Hexagonal Mo3Fe3Sn2 from first principles

This crystal was derived from Cr3Fe3Sn2 (P-6m2; itself made from Mn3Sn by substitution) by replacing Cr by Mo.

Method
VASP relaxed the cell in PBE, with PBE PAW potentials (Fe, Mo_sv, Sn_d), a 500 eV cutoff, Gaussian smearing of 0.1 eV. A copy was also relaxed with the machine-learned potential MACE-MPA-0, r2SCAN (our DFT code) and PBEsol (our DFT code).

Computing times, on virtual CPUs of a shared Intel Xeon (Granite Rapids) server
Method | k-points | One run
PBE (VASP) | 8×8×9 | not given
PBEsol (our DFT code) | 8×8×9 | 1.7 min on 2 CPUs
r2SCAN (our DFT code) | 8×8×9 | 1.9 min on 4 CPUs
MACE-MPA-0 | n/a | under 1 s on 1 CPU
One run is the wall time to compute the 8-atom cell from scratch, at fixed geometry with those k-points, plus any analysis of its bands, orbitals and charges, which differs between methods.

The density of states is a broadened average over interpolated bands, and can be 20% or more from the value at the Fermi level itself. The spins were started parallel, and another order may lie lower.

Properties
Property | PBE | MACE-MPA-0 | r2SCAN | PBEsol
Formation energy (eV/atom) | 0.158 | 0.170 | 0.175 | 0.148
Spin moment per atom (μB) | 0.89 | n/a | 0.99 | 0.86
Volume per atom (Å³) | 15.97 | 15.57 | 15.94 | 15.26
Bulk modulus (GPa) | n/a | 118 | n/a | n/a
Density of states at E_F (states/eV per atom) | 0.52 | n/a | 0.40 | 0.55

It has no band gap in PBE, and the states at the Fermi level are mainly Fe d and Mo d.

Stability
At 0 K, MACE-MPA-0 finds no imaginary vibration in a supercell of 64 atoms. In PBE it is unstable against its elements.

Structure
The crystal is hexagonal (P-6m2). Its primitive cell in POSCAR format:
Mo3Fe3Sn2
1.0
5.6939 0 0
-2.8469 4.931 0
0 0 4.5494
Mo Fe Sn
3 3 2
Direct
0.8463 0.6925 0.5
0.3075 0.1537 0.5
0.8463 0.1537 0.5
0.1435 0.2871 0
0.7129 0.8565 0
0.1435 0.8565 0
0.6667 0.3333 0
0.3333 0.6667 0.5